Relaxed structures: YZrPSe

Films of YZrPSe with (11-20) faces were cut to different thicknesses. Each has the bulk's composition, and bare surfaces. Indices refer to the conventional cell of the ordered crystal (R3m). The in-plane lattice was held at the bulk's, and all atoms relaxed.

The (11-20) surface of YZrPSe (R3m), 3.8 Å film, relaxed in r2SCAN (VASP):
8
Lattice="7.1182 -0.0179 0 -2.0441 6.3095 0 0 0 14.8861" pbc="T T F"
Se 1.541 2.073 6.014
P 5.19 0.508 6.497
Zr 2.272 4.502 7.076
Y -1.599 5.773 7.113
Zr 3.294 1.348 7.81
Y -0.577 2.618 7.773
P 4.168 3.662 8.389
Se 0.518 5.228 8.873

The (11-20) surface of YZrPSe (R3m), 3.8 Å film, relaxed in PBEsol (Quantum ESPRESSO):
8
Lattice="7.0601 -0.0008 0 -2.0125 6.2121 0 0 0 14.8861" pbc="T T F"
Se 1.468 2.081 6.008
P 5.186 0.526 6.556
Y -1.515 5.625 6.933
Zr 2.235 4.454 7.111
Zr 3.241 1.348 7.775
Y -0.509 2.519 7.953
P 4.18 3.632 8.33
Se 0.462 5.187 8.878

The (11-20) surface of YZrPSe (R3m), 5.7 Å film, relaxed in r2SCAN (VASP):
12
Lattice="7.1182 -0.0179 0 -2.0441 6.3095 0 0 0 16.7721" pbc="T T F"
P 5.209 0.448 6.343
Se 1.631 1.845 6.417
Y 6.167 2.902 6.582
Zr 2.516 4.379 6.882
Y 0.014 0.112 8.386
Zr 3.642 1.193 8.386
P 4.386 3.7 8.386
Se 0.426 4.917 8.386
Zr 2.516 4.379 9.89
Y 6.167 2.902 10.19
P 5.209 0.448 10.429
Se 1.631 1.845 10.355

The (11-20) surface of YZrPSe (R3m), 5.7 Å film, relaxed in PBEsol (Quantum ESPRESSO):
12
Lattice="7.0601 -0.0008 0 -2.0125 6.2121 0 0 0 16.7721" pbc="T T F"
P 5.172 0.466 6.351
Se 1.612 1.794 6.457
Y -0.939 2.909 6.58
Zr 2.511 4.307 6.882
Y 0.012 0.113 8.386
Zr 3.604 1.182 8.386
P 4.367 3.66 8.386
Se 0.444 4.829 8.386
Zr 2.511 4.307 9.89
Y -0.939 2.909 10.192
Se 1.612 1.794 10.315
P 5.172 0.466 10.421

The (11-20) surface of YZrPSe (R3m), 7.5 Å film, relaxed in r2SCAN (VASP):
16
Lattice="7.1182 -0.0179 0 -2.0441 6.3095 0 0 0 18.6582" pbc="T T F"
P 5.188 0.428 6.295
Se 1.617 1.862 6.407
Y 6.153 2.911 6.591
Zr 2.503 4.372 6.939
Y 0.028 0.048 8.266
Zr 3.655 1.187 8.364
P 4.341 3.69 8.411
Se 0.486 4.887 8.482
P 5.363 0.535 10.247
Se 1.508 1.732 10.177
Zr 2.633 4.342 10.294
Y -0.994 3.203 10.392
Zr 3.525 1.217 11.719
Y 5.131 6.065 12.068
Se 0.595 5.017 12.251
P 4.166 3.583 12.364

The (11-20) surface of YZrPSe (R3m), 7.5 Å film, relaxed in PBEsol (Quantum ESPRESSO):
16
Lattice="7.0601 -0.0008 0 -2.0125 6.2121 0 0 0 18.6582" pbc="T T F"
P 5.152 0.445 6.317
Se 1.605 1.814 6.45
Y 6.113 2.913 6.62
Zr 2.491 4.302 6.958
Y 0.034 0.053 8.269
Zr 3.609 1.174 8.362
P 4.318 3.652 8.439
Se 0.498 4.803 8.504
P 5.324 0.546 10.219
Se 1.504 1.697 10.154
Zr 2.603 4.28 10.297
Y -0.972 3.159 10.389
Zr 3.498 1.196 11.7
Y 5.107 6.019 12.038
Se 0.598 4.92 12.208
P 4.146 3.552 12.341
